Relaxed structures: HfS2

Superlattices of HfS2 and TiS2 were built with (0001) interfaces. Each has n planes of Hf and then n of Ti, and n was varied. Each stands free: its atoms and lattice relaxed, so the two kinds of layer share one in-plane lattice. The two pure crystals are given unstrained, in the same structure.

HfS2 (P-3m1), relaxed in r2SCAN+D3(BJ) (our DFT code):
{"group": "P-3m1", "cell": {"a": 3.629, "c": 5.878}, "sites": [["Hf", "1a", 0, 0, 0], ["S", "2d", "1/3", "2/3", 0.2443]]}

HfTiS4 (P-3m1), 1 + 1 superlattice, relaxed in r2SCAN+D3(BJ) (our DFT code):
{"group": "P-3m1", "cell": {"a": 3.528, "c": 11.558}, "sites": [["Hf", "1b", 0, 0, 0.5], ["S", "2d", "1/3", "2/3", 0.1171], ["S", "2d", "1/3", "2/3", 0.6281], ["Ti", "1a", 0, 0, 0]]}

HfTiS4 (P-3m1), 1 + 1 superlattice, relaxed in rVV10 (our DFT code):
{"group": "P-3m1", "cell": {"a": 3.566, "c": 11.554}, "sites": [["Hf", "1b", 0, 0, 0.5], ["S", "2d", "1/3", "2/3", 0.1186], ["S", "2d", "1/3", "2/3", 0.6298], ["Ti", "1a", 0, 0, 0]]}

HfTiS4 (P-3m1), 1 + 1 superlattice, relaxed in HSE06+D3 (VASP):
{"group": "P-3m1", "cell": {"a": 3.51, "c": 11.839}, "sites": [["Hf", "1b", 0, 0, 0.5], ["S", "2d", "1/3", "2/3", 0.1141], ["S", "2d", "1/3", "2/3", 0.6249], ["Ti", "1a", 0, 0, 0]]}

HfTiS4 (P-3m1), 2 + 2 superlattice, relaxed in r2SCAN+D3(BJ) (our DFT code):
{"group": "P-3m1", "cell": {"a": 3.528, "c": 23.101}, "sites": [["Hf", "2c", 0, 0, 0.3714], ["S", "2d", "1/3", "2/3", 0.1798], ["S", "2d", "1/3", "2/3", 0.4355], ["S", "2d", "1/3", "2/3", 0.6927], ["S", "2d", "1/3", "2/3", 0.9373], ["Ti", "2c", 0, 0, 0.1213]]}

HfTiS4 (P-3m1), 2 + 2 superlattice, relaxed in rVV10 (our DFT code):
{"group": "P-3m1", "cell": {"a": 3.567, "c": 23.089}, "sites": [["Hf", "2c", 0, 0, 0.3716], ["S", "2d", "1/3", "2/3", 0.1808], ["S", "2d", "1/3", "2/3", 0.4366], ["S", "2d", "1/3", "2/3", 0.6933], ["S", "2d", "1/3", "2/3", 0.9379], ["Ti", "2c", 0, 0, 0.1215]]}

HfTiS4 (P-3m1), 2 + 2 superlattice, relaxed in HSE06+D3 (VASP):
{"group": "P-3m1", "cell": {"a": 3.512, "c": 23.725}, "sites": [["Hf", "2c", 0, 0, 0.372], ["S", "2d", "1/3", "2/3", 0.1787], ["S", "2d", "1/3", "2/3", 0.4343], ["S", "2d", "1/3", "2/3", 0.6903], ["S", "2d", "1/3", "2/3", 0.9352], ["Ti", "2c", 0, 0, 0.1218]]}

HfTiS4 (P-3m1), 3 + 3 superlattice, relaxed in r2SCAN+D3(BJ) (our DFT code):
{"group": "P-3m1", "cell": {"a": 3.529, "c": 34.631}, "sites": [["Hf", "1b", 0, 0, 0.5], ["Hf", "2c", 0, 0, 0.3285], ["S", "2d", "1/3", "2/3", 0.0391], ["S", "2d", "1/3", "2/3", 0.2007], ["S", "2d", "1/3", "2/3", 0.3712], ["S", "2d", "1/3", "2/3", 0.5427], ["S", "2d", "1/3", "2/3", 0.7142], ["S", "2d", "1/3", "2/3", 0.8774], ["Ti", "1a", 0, 0, 0], ["Ti", "2c", 0, 0, 0.1617]]}

HfTiS4 (P-3m1), 3 + 3 superlattice, relaxed in rVV10 (our DFT code):
{"group": "P-3m1", "cell": {"a": 3.568, "c": 34.603}, "sites": [["Hf", "1b", 0, 0, 0.5], ["Hf", "2c", 0, 0, 0.3287], ["S", "2d", "1/3", "2/3", 0.0396], ["S", "2d", "1/3", "2/3", 0.2014], ["S", "2d", "1/3", "2/3", 0.372], ["S", "2d", "1/3", "2/3", 0.5433], ["S", "2d", "1/3", "2/3", 0.7146], ["S", "2d", "1/3", "2/3", 0.8777], ["Ti", "1a", 0, 0, 0], ["Ti", "2c", 0, 0, 0.1619]]}

HfTiS4 (P-3m1), 3 + 3 superlattice, relaxed in HSE06+D3 (VASP):
{"group": "P-3m1", "cell": {"a": 3.511, "c": 35.527}, "sites": [["Hf", "1b", 0, 0, 0.5], ["Hf", "2c", 0, 0, 0.3291], ["S", "2d", "1/3", "2/3", 0.038], ["S", "2d", "1/3", "2/3", 0.2004], ["S", "2d", "1/3", "2/3", 0.3708], ["S", "2d", "1/3", "2/3", 0.5416], ["S", "2d", "1/3", "2/3", 0.7125], ["S", "2d", "1/3", "2/3", 0.8757], ["Ti", "1a", 0, 0, 0], ["Ti", "2c", 0, 0, 0.1623]]}

HfTiS4 (P-3m1), 4 + 4 superlattice, relaxed in r2SCAN+D3(BJ) (our DFT code):
{"group": "P-3m1", "cell": {"a": 3.53, "c": 46.142}, "sites": [["Hf", "2c", 0, 0, 0.307], ["Hf", "2c", 0, 0, 0.4357], ["S", "2d", "1/3", "2/3", 0.0899], ["S", "2d", "1/3", "2/3", 0.2112], ["S", "2d", "1/3", "2/3", 0.3391], ["S", "2d", "1/3", "2/3", 0.4677], ["S", "2d", "1/3", "2/3", 0.5964], ["S", "2d", "1/3", "2/3", 0.725], ["S", "2d", "1/3", "2/3", 0.8474], ["S", "2d", "1/3", "2/3", 0.9687], ["Ti", "2c", 0, 0, 0.0606], ["Ti", "2c", 0, 0, 0.1819]]}

HfTiS4 (P-3m1), 4 + 4 superlattice, relaxed in rVV10 (our DFT code):
{"group": "P-3m1", "cell": {"a": 3.568, "c": 46.123}, "sites": [["Hf", "2c", 0, 0, 0.3071], ["Hf", "2c", 0, 0, 0.4357], ["S", "2d", "1/3", "2/3", 0.0903], ["S", "2d", "1/3", "2/3", 0.2116], ["S", "2d", "1/3", "2/3", 0.3396], ["S", "2d", "1/3", "2/3", 0.4682], ["S", "2d", "1/3", "2/3", 0.5968], ["S", "2d", "1/3", "2/3", 0.7254], ["S", "2d", "1/3", "2/3", 0.8478], ["S", "2d", "1/3", "2/3", 0.9691], ["Ti", "2c", 0, 0, 0.0606], ["Ti", "2c", 0, 0, 0.1819]]}

HfTiS4 (P-3m1), 4 + 4 superlattice, relaxed in HSE06+D3 (VASP):
{"group": "P-3m1", "cell": {"a": 3.511, "c": 47.377}, "sites": [["Hf", "2c", 0, 0, 0.3076], ["Hf", "2c", 0, 0, 0.4358], ["S", "2d", "1/3", "2/3", 0.0893], ["S", "2d", "1/3", "2/3", 0.211], ["S", "2d", "1/3", "2/3", 0.3388], ["S", "2d", "1/3", "2/3", 0.467], ["S", "2d", "1/3", "2/3", 0.5954], ["S", "2d", "1/3", "2/3", 0.7236], ["S", "2d", "1/3", "2/3", 0.846], ["S", "2d", "1/3", "2/3", 0.9677], ["Ti", "2c", 0, 0, 0.0608], ["Ti", "2c", 0, 0, 0.1825]]}

TiS2 (P-3m1), relaxed in HSE06+D3 (VASP):
{"group": "P-3m1", "cell": {"a": 3.387, "c": 5.814}, "sites": [["S", "2d", "1/3", "2/3", 0.2408], ["Ti", "1a", 0, 0, 0]]}
